Computed properties of MnNi3Te4 (P-43m)

MnNi3Te4 was modelled from MnNi3Se4 (P-43m) by replacing Se by Te.

Method
We optimised the atoms and lattice with plane-wave PBEsol in our DFT code, keeping the symmetry. We then ran MS1 (VASP) on the result. For comparison we relaxed it with the machine-learned potential MACE-MPA-0.

Computing times, on virtual CPUs of a shared AMD EPYC server
Method | k-points | One run
PBEsol (our DFT code) | 8×8×8 | 1.7 min on 1 CPU
MS1 (VASP) | 8×8×8 | not given
r2SCAN (VASP) | 8×8×8 | not given
MACE-MPA-0 | n/a | under 1 s on 1 CPU
PBEsol+DMFT (w2dynamics) | 6×6×6 | not given
One run is the wall time to compute the 8-atom cell from scratch, at fixed geometry with those k-points, plus any analysis of its bands, orbitals and charges, which differs between methods. DMFT's k-points and times are for primitive cells, which can have fewer atoms, and one run covers its bands and all the iterations of its loop.

The formation energy's elemental references include antiferromagnetic fcc Mn. MS1 is a meta-GGA “made simple”, with one fitted parameter. Bulk MnNi3Te4 was computed with parallel spins. At its relaxed geometry under PBEsol, the lower of two antiparallel starts ends about 60 meV per magnetic atom lower, so the moment, gap and stability given are not the ground state's. A review of the runs doubts the spin moment per atom, formation energy and volume per atom from PBEsol (our DFT code), as the run may have ended in a false, metastable or unconverged electronic or spin state.

Structure
The crystal is cubic (P-43m). Its primitive cell in extended XYZ format, in Å:
8
Lattice="5.5342 0 0 0 5.5342 0 0 0 5.5342" pbc="T T T"
Mn 2.767 2.767 2.767
Ni 0 2.767 2.767
Ni 2.767 0 2.767
Ni 2.767 2.767 0
Te 1.282 1.282 1.282
Te 1.282 4.253 4.253
Te 4.253 4.253 1.282
Te 4.253 1.282 4.253

Properties
Formation energy (eV/atom): PBEsol gives −0.126, MACE-MPA-0 gives −0.191
Spin moment per atom (μB): PBEsol gives 0.30, MS1 gives 0.38
Volume per atom (Å³): PBEsol gives 21.19, MACE-MPA-0 gives 23.05
Bulk modulus (GPa): MACE-MPA-0 gives 32

It has no band gap in PBEsol, and the states at the Fermi level are mainly Ni d, Te p and Mn d. The hybrid HSE06 in our DFT code has no result, as its electronic state failed the program's own checks. The hybrid HSE06 in the program VASP has no result, as it failed a test of convergence. Dynamical mean-field theory (PBEsol+DMFT in w2dynamics; U = 6 eV and J = 0.76 eV on Mn d; U = 8.5 eV and J = 0.93 eV on Ni d; a static U of 2 eV on Te p) describes the paramagnet at 600 K. Such results depend on U and J, and some true Mott insulators stay metals. The paramagnet is a bad metal, in which d electrons of Mn scatter too strongly to form quasiparticles, so it has no mass enhancement. It has unscreened d moments of up to 2.7 μB.

Stability
At 0 K, MACE-MPA-0 finds no imaginary vibration in a supercell of 64 atoms.